Relaxed structures: Mg3Mn2O5

One point defect at a time was put into Mg3Mn2O5: O vacancy (next to 2 Mg and 4 Mn); Mn-on-Mg antisite (site 1 of 2); Mn-on-Mg antisite (site 2 of 2). The perfect cell has 30 atoms. Its lattice was held, and the atoms relaxed.

Mg3Mn2O5 (C2/m), spin-polarized, not the ground state, relaxed in PBEsol (VASP):
{"group": "C2/m", "cell": {"a": 10.079, "b": 3.035, "c": 7.468, "beta": 119.53}, "sites": [["Mg", "2b", 0, 0.5, 0], ["Mg", "4i", 0.1978, 0.5, 0.8015], ["Mn", "4i", 0.1006, 0, 0.3956], ["O", "2d", 0, 0.5, 0.5], ["O", "4i", 0.1028, 0, 0.9057], ["O", "4i", 0.2013, 0.5, 0.2874]]}

A neutral O vacancy (next to 2 Mg and 4 Mn) in Mg3Mn2O5 (C2/m), 30-atom cell, spin-polarized, not the ground state, relaxed in PBEsol (VASP):
{"group": "C2/m", "cell": {"a": 10.079, "b": 9.104, "c": 7.468, "beta": 119.53}, "sites": [["Mg", "2b", 0, 0.5, 0], ["Mg", "4g", 0, 0.1687, 0], ["Mg", "4i", 0.2033, 0.5, 0.8094], ["Mg", "8j", 0.1975, 0.168, 0.7991], ["Mn", "4i", 0.1005, 0, 0.3967], ["Mn", "8j", 0.0999, 0.3388, 0.4028], ["O", "4h", 0, 0.1725, 0.5], ["O", "4i", 0.1018, 0, 0.9026], ["O", "4i", 0.2002, 0.5, 0.291], ["O", "8j", 0.1026, 0.3343, 0.9052], ["O", "8j", 0.2014, 0.1675, 0.288]]}

A neutral Mn-on-Mg antisite (site 1 of 2) in Mg3Mn2O5 (C2/m), 30-atom cell, spin-polarized, not the ground state, relaxed in PBEsol (VASP):
30
Lattice="5.0393 -4.5518 -0.0063 5.0393 4.5518 -0.0063 -3.673 0 6.5028" pbc="T T T"
Mg 5.037 -3.037 0.001
Mg 5.037 3.037 0.001
O 3.651 -1.521 0.603
O 3.651 1.521 0.603
O 8.72 0 0.651
Mg 7.354 -1.521 1.289
Mg 2.302 0 1.267
Mg 7.354 1.521 1.289
O 0.968 -1.519 1.869
O 6.014 0 1.86
O 0.968 1.519 1.869
Mn 4.593 -1.517 2.558
Mn -0.434 0 2.605
Mn 4.593 1.517 2.558
O 3.171 0 3.187
O 3.207 -3.028 3.252
O 3.207 3.028 3.252
Mn 1.815 -1.514 3.906
Mn 6.855 0 3.909
Mn 1.815 1.514 3.906
O 5.464 -1.555 4.608
O 0.401 0 4.632
O 5.464 1.555 4.608
Mg -0.95 -1.516 5.211
Mn 4.093 0 5.215
Mg -0.95 1.516 5.211
O 2.728 -1.545 5.901
O -2.296 0 5.884
O 2.728 1.545 5.901
Mg 1.364 0 6.495

A neutral Mn-on-Mg antisite (site 2 of 2) in Mg3Mn2O5 (C2/m), 30-atom cell, spin-polarized, not the ground state, relaxed in PBEsol (VASP):
{"group": "C2/m", "cell": {"a": 10.079, "b": 9.104, "c": 7.468, "beta": 119.53}, "sites": [["Mg", "4g", 0, 0.3332, 0], ["Mg", "4i", 0.1982, 0, 0.8015], ["Mg", "8j", 0.198, 0.3336, 0.8008], ["Mn", "2a", 0, 0, 0], ["Mn", "4i", 0.0983, 0.5, 0.3929], ["Mn", "8j", 0.1014, 0.1672, 0.3982], ["O", "2c", 0, 0, 0.5], ["O", "4h", 0, 0.3327, 0.5], ["O", "4i", 0.1031, 0.5, 0.9059], ["O", "4i", 0.2071, 0, 0.2954], ["O", "8j", 0.1048, 0.1699, 0.9035], ["O", "8j", 0.2004, 0.333, 0.2868]]}
